Relaxed structures: YSb

Films of YSb with (001) faces were cut to different thicknesses. Each has the bulk's composition, and bare surfaces. The in-plane lattice was held at the bulk's, and all atoms relaxed.

YSb (Fm-3m), relaxed in r2SCAN+rVV10 (VASP):
{"group": "Fm-3m", "cell": {"a": 6.192}, "sites": [["Sb", "4b", 0, 0, 0.5], ["Y", "4a", 0, 0, 0]]}

YSb (Fm-3m), relaxed in r2SCAN-L (VASP):
{"group": "Fm-3m", "cell": {"a": 6.193}, "sites": [["Sb", "4b", 0, 0, 0.5], ["Y", "4a", 0, 0, 0]]}

The (001) surface of YSb (Fm-3m), 9.2 Å film, relaxed in r2SCAN (VASP):
6
Lattice="4.3925 0 0 0 4.3925 0 0 0 19.1186" pbc="T T F"
Sb 0 0 6.368
Y 2.196 2.196 6.562
Y 0 0 9.559
Sb 2.196 2.196 9.559
Y 2.196 2.196 12.557
Sb 0 0 12.751

The (001) surface of YSb (Fm-3m), 9.2 Å film, relaxed in r2SCAN+rVV10 (VASP):
6
Lattice="4.3784 0 0 0 4.3784 0 0 0 19.1186" pbc="T T F"
Sb 0 0 6.375
Y 2.189 2.189 6.565
Y 0 0 9.559
Sb 2.189 2.189 9.559
Y 2.189 2.189 12.553
Sb 0 0 12.744

The (001) surface of YSb (Fm-3m), 12.2 Å film, relaxed in r2SCAN (VASP):
8
Lattice="4.3925 0 0 0 4.3925 0 0 0 22.1779" pbc="T T F"
Sb 0 0 6.321
Y 2.196 2.196 6.564
Y 0 0 9.488
Sb 2.196 2.196 9.582
Sb 0 0 12.596
Y 2.196 2.196 12.689
Y 0 0 15.614
Sb 2.196 2.196 15.857

The (001) surface of YSb (Fm-3m), 12.2 Å film, relaxed in r2SCAN+rVV10 (VASP):
8
Lattice="4.3784 0 0 0 4.3784 0 0 0 22.1779" pbc="T T F"
Sb 0 0 6.337
Y 2.189 2.189 6.576
Y 0 0 9.496
Sb 2.189 2.189 9.588
Sb 0 0 12.589
Y 2.189 2.189 12.682
Y 0 0 15.602
Sb 2.189 2.189 15.841

The (001) surface of YSb (Fm-3m), 15.3 Å film, relaxed in r2SCAN (VASP):
10
Lattice="4.3925 0 0 0 4.3925 0 0 0 25.2372" pbc="T T F"
Sb 0 0 6.303
Y 2.196 2.196 6.526
Y 0 0 9.486
Sb 2.196 2.196 9.534
Sb 0 0 12.619
Y 2.196 2.196 12.619
Sb 2.196 2.196 15.703
Y 0 0 15.751
Y 2.196 2.196 18.711
Sb 0 0 18.934

The (001) surface of YSb (Fm-3m), 15.3 Å film, relaxed in r2SCAN+rVV10 (VASP):
10
Lattice="4.3784 0 0 0 4.3784 0 0 0 25.2372" pbc="T T F"
Sb 0 0 6.32
Y 2.189 2.189 6.54
Y 0 0 9.5
Sb 2.189 2.189 9.544
Sb 0 0 12.619
Y 2.189 2.189 12.619
Y 0 0 15.737
Sb 2.189 2.189 15.693
Y 2.189 2.189 18.697
Sb 0 0 18.917

The (001) surface of YSb (Fm-3m), 18.4 Å film, relaxed in r2SCAN (VASP):
12
Lattice="4.3925 0 0 0 4.3925 0 0 0 28.2964" pbc="T T F"
Sb 0 0 6.281
Y 2.196 2.196 6.514
Y 0 0 9.462
Sb 2.196 2.196 9.522
Sb 0 0 12.575
Y 2.196 2.196 12.618
Y 0 0 15.678
Sb 2.196 2.196 15.721
Sb 0 0 18.774
Y 2.196 2.196 18.834
Y 0 0 21.783
Sb 2.196 2.196 22.015

The (001) surface of YSb (Fm-3m), 18.4 Å film, relaxed in r2SCAN+rVV10 (VASP):
12
Lattice="4.3784 0 0 0 4.3784 0 0 0 28.2964" pbc="T T F"
Sb 0 0 6.295
Y 2.189 2.189 6.524
Y 0 0 9.473
Sb 2.189 2.189 9.53
Sb 0 0 12.578
Y 2.189 2.189 12.62
Y 0 0 15.676
Sb 2.189 2.189 15.718
Sb 0 0 18.767
Y 2.189 2.189 18.823
Y 0 0 21.773
Sb 2.189 2.189 22.001
